Computed properties of Sb4TeSe (P-3m1)

Sb4TeSe was modelled from Bi4TeSe (P-3m1; itself made from Bi2Se by substitution) by replacing Bi by Sb.

We optimised the atoms and lattice with plane-wave PBEsol in VASP, keeping the symmetry. For comparison we relaxed it with the machine-learned potential SevenNet-0 and r2SCAN+D3(BJ) (VASP).

Computing times, on virtual CPUs of a shared server
Method | k-points | One run
PBEsol (VASP) | 8×8×1 | 3.3 min on 1 CPU
r2SCAN+D3(BJ) (VASP) | 8×8×1 | 5.6 min on 6 CPUs
SevenNet-0 | n/a | under 1 s on 1 CPU
One run is the wall time to compute the 12-atom cell from scratch, at fixed geometry with those k-points, plus any analysis of its bands, orbitals and charges, which differs between methods.

The density of states is a broadened average over interpolated bands, and can be 20% or more from the value at the Fermi level itself. The orbitals' densities at the program's own Fermi level add up to more than the PBEsol density of states. Two such values in three are over 10% too low, and some by half.

The crystal is trigonal (P-3m1). Its primitive cell in POSCAR format:
Sb4TeSe
1.0
4.1661 0 0
-2.083 3.6079 0
0 0 22.9201
Se Te Sb
2 2 8
Direct
0.3333 0.6667 0.7903
0.6667 0.3333 0.2097
0 0 0.3617
0 0 0.6383
0.3333 0.6667 0.5356
0.6667 0.3333 0.4644
0.3333 0.6667 0.2812
0.6667 0.3333 0.7188
0.3333 0.6667 0.0492
0.6667 0.3333 0.9508
0 0 0.1213
0 0 0.8787

Property | PBEsol | SevenNet-0 | r2SCAN+D3(BJ)
Formation energy (eV/atom) | −0.078 | −0.106 | −0.075
Volume per atom (Å³) | 28.71 | 31.18 | 29.41
Bulk modulus (GPa) | n/a | 35 | n/a
Density of states within 0.4 eV of E_F (states/eV per atom) | 0.44 | n/a | 0.41

It has no band gap in PBEsol.

At 0 K, SevenNet-0 finds no imaginary vibration in a supercell of 48 atoms.